Relaxed structures: Sc3In2N5

The amount of C in Sc3In2N5 was varied, by putting it in place of one N atom (site 1 of 3) in cells of 30, 20 and 10 atoms. In each cell the atoms and the lattice relaxed.

C substituting for N (site 1 of 3) in Sc3In2N5 (C2/m), 6.67% C, spin-polarized, relaxed in PBEsol (Quantum ESPRESSO):
30
Lattice="-5.2816 -4.8524 -0.0085 -5.2816 4.8524 -0.0085 3.8301 0 -6.8891" pbc="T T T"
Sc -6.732 0 -6.893
N -2.824 -3.227 -6.178
N -2.836 0 -6.217
N -2.824 3.227 -6.178
In -4.353 -1.621 -5.513
In 0.926 0 -5.497
In -4.353 1.621 -5.513
N -0.576 -1.622 -4.794
N -5.85 0 -4.788
N -0.576 1.622 -4.794
Sc -1.939 0 -4.152
Sc -1.928 -3.236 -4.141
Sc -1.928 3.236 -4.141
N -3.379 -1.624 -3.468
N -8.645 0 -3.463
N -3.379 1.624 -3.468
Sc -4.799 -3.221 -2.77
Sc -4.803 0 -2.758
Sc -4.799 3.221 -2.77
N -6.158 -1.596 -2.121
C -0.904 0 -2.099
N -6.158 1.596 -2.121
In -2.356 -1.606 -1.405
In -7.671 0 -1.412
In -2.356 1.606 -1.405
N -3.887 -3.222 -0.698
N -3.936 0 -0.686
N -3.887 3.222 -0.698
Sc -5.282 -1.609 -0.009
Sc -5.282 1.609 -0.009

C substituting for N (site 1 of 3) in Sc3In2N5 (C2/m), 10% C, relaxed in PBEsol (Quantum ESPRESSO):
20
Lattice="-5.2893 1.6177 -0.0124 0.0022 6.478 -0.0065 -1.4573 -1.613 -6.9047" pbc="T T T"
Sc -6.736 6.477 -6.905
N -2.836 0.01 -6.198
N -2.827 3.233 -6.188
In -4.364 1.628 -5.516
In -4.359 4.858 -5.532
N -5.872 3.245 -4.815
N -5.868 6.482 -4.806
Sc -1.948 0.011 -4.164
Sc -1.936 3.24 -4.151
N -3.387 1.63 -3.474
N -3.385 4.853 -3.481
Sc -4.799 3.255 -2.779
Sc -4.801 6.465 -2.774
C -0.91 0.003 -2.102
N -0.869 3.237 -2.119
In -2.374 1.612 -1.418
In -2.356 4.869 -1.414
N -3.876 3.242 -0.704
N -3.94 6.475 -0.695
Sc -0.002 3.241 -0.004

C substituting for N (site 1 of 3) in Sc3In2N5 (C2/m), 20% C, relaxed in PBEsol (Quantum ESPRESSO):
10
Lattice="0 -3.2191 0 -5.311 1.6095 -0.0412 -1.5021 1.6095 -7.0035" pbc="T T T"
Sc -1.499 -1.61 -6.975
N -2.872 0 -6.269
In -4.408 1.61 -5.616
N -5.921 0 -4.912
Sc -1.971 0 -4.236
N -3.435 1.61 -3.551
Sc -4.807 0 -2.855
C -0.927 0 -2.127
In -2.396 -1.61 -1.434
N -3.925 0 -0.729

C substituting for N (site 1 of 3) in Sc3In2N5 (C2/m), 20% C, relaxed in r2SCAN (GPAW):
10
Lattice="0 -3.2279 0 -5.3547 1.614 -0.0418 -1.5149 1.614 -7.0513" pbc="T T T"
Sc -1.513 -1.614 -7.023
N -2.903 0 -6.31
In -4.44 1.614 -5.655
N -5.957 0 -4.953
Sc -1.985 0 -4.269
N -3.462 1.614 -3.576
Sc -4.844 0 -2.883
C -0.947 0 -2.137
In -2.43 -1.614 -1.436
N -3.948 0 -0.73
